Relaxed structures: C4H6N2Te2Ge

Hydrostatic pressure was applied to C4H6N2Te2Ge. The atoms and the lattice relaxed at each pressure.

C4H6N2Te2Ge (Pmmn), relaxed in r2SCAN+D3(BJ):
{"group": "Pmmn", "origin": 2, "cell": {"a": 8.12, "b": 11.067, "c": 5.487}, "sites": [["C", "4e", 0.25, 0.0547, 0.8947], ["C", "4f", 0.0397, 0.25, 0.3461], ["Ge", "2a", 0.25, 0.25, 0.5058], ["H", "4f", 0.056, 0.25, 0.1495], ["H", "8g", 0.0272, 0.669, 0.6008], ["N", "4e", 0.25, 0.125, 0.7339], ["Te", "4e", 0.25, 0.5631, 0.1601]]}

C4H6N2Te2Ge (Pmmn), relaxed in rVV10:
{"group": "Pmmn", "origin": 2, "cell": {"a": 7.918, "b": 10.795, "c": 5.628}, "sites": [["C", "4e", 0.25, 0.0536, 0.8917], ["C", "4f", 0.0274, 0.25, 0.3462], ["Ge", "2a", 0.25, 0.25, 0.4944], ["H", "4f", 0.0397, 0.25, 0.1525], ["H", "8g", 0.0392, 0.6661, 0.5968], ["N", "4e", 0.25, 0.1199, 0.7238], ["Te", "4e", 0.25, 0.5604, 0.1684]]}

C4H6N2Te2Ge (Pmmn), at 1 GPa, relaxed in r2SCAN+D3(BJ):
{"group": "Pmmn", "origin": 2, "cell": {"a": 7.629, "b": 10.458, "c": 5.552}, "sites": [["C", "4e", 0.25, 0.0521, 0.8894], ["C", "4f", 0.0241, 0.25, 0.3381], ["Ge", "2a", 0.25, 0.25, 0.4901], ["H", "4f", 0.0383, 0.25, 0.1434], ["H", "8g", 0.046, 0.6641, 0.6075], ["N", "4e", 0.25, 0.1184, 0.7181], ["Te", "4e", 0.25, 0.5607, 0.1696]]}

C4H6N2Te2Ge (Pmmn), at 1 GPa, relaxed in rVV10:
{"group": "Pmmn", "origin": 2, "cell": {"a": 7.539, "b": 10.313, "c": 5.665}, "sites": [["C", "4e", 0.25, 0.0516, 0.8859], ["C", "4f", 0.0138, 0.25, 0.3399], ["Ge", "2a", 0.25, 0.25, 0.4801], ["H", "4f", 0.0231, 0.25, 0.1472], ["H", "8g", 0.0547, 0.6621, 0.6012], ["N", "4e", 0.25, 0.1145, 0.7108], ["Te", "4e", 0.25, 0.5586, 0.1724]]}

C4H6N2Te2Ge (Pmmn), at 2 GPa, relaxed in r2SCAN+D3(BJ):
{"group": "Pmmn", "origin": 2, "cell": {"a": 7.37, "b": 10.121, "c": 5.566}, "sites": [["C", "4e", 0.25, 0.0508, 0.8868], ["C", "4f", 0.0146, 0.25, 0.334], ["Ge", "2a", 0.25, 0.25, 0.4809], ["H", "4f", 0.0268, 0.25, 0.1396], ["H", "8g", 0.057, 0.6612, 0.6102], ["N", "4e", 0.25, 0.1146, 0.7103], ["Te", "4e", 0.25, 0.5596, 0.1739]]}

C4H6N2Te2Ge (Pmmn), at 3 GPa, relaxed in r2SCAN+D3(BJ):
{"group": "Pmmn", "origin": 2, "cell": {"a": 7.211, "b": 9.876, "c": 5.566}, "sites": [["C", "4e", 0.25, 0.0498, 0.8857], ["C", "4f", 0.0081, 0.25, 0.3315], ["Ge", "2a", 0.25, 0.25, 0.4742], ["H", "4f", 0.0186, 0.25, 0.1369], ["H", "8g", 0.0644, 0.659, 0.6114], ["N", "4e", 0.25, 0.112, 0.7056], ["Te", "4e", 0.25, 0.5591, 0.1773]]}

C4H6N2Te2Ge (Pmmn), at 3 GPa, relaxed in rVV10:
{"group": "Pmmn", "origin": 2, "cell": {"a": 7.221, "b": 9.739, "c": 5.686}, "sites": [["C", "4e", 0.25, 0.0492, 0.8819], ["C", "4f", 0.0006, 0.25, 0.3355], ["Ge", "2a", 0.25, 0.25, 0.4655], ["H", "4f", 0.0057, 0.25, 0.1433], ["H", "8g", 0.0692, 0.6568, 0.6031], ["N", "4e", 0.25, 0.1073, 0.6987], ["Te", "4e", 0.25, 0.5583, 0.1765]]}

C4H6N2Te2Ge (Pmmn), at 4 GPa, relaxed in r2SCAN+D3(BJ):
{"group": "Pmmn", "origin": 2, "cell": {"a": 7.087, "b": 9.787, "c": 5.513}, "sites": [["C", "4e", 0.25, 0.0497, 0.8874], ["C", "4f", 0.0043, 0.25, 0.3253], ["Ge", "2a", 0.25, 0.25, 0.4697], ["H", "4f", 0.0161, 0.25, 0.129], ["H", "8g", 0.0696, 0.6581, 0.6181], ["N", "4e", 0.25, 0.1116, 0.7048], ["Te", "4e", 0.25, 0.5589, 0.1826]]}
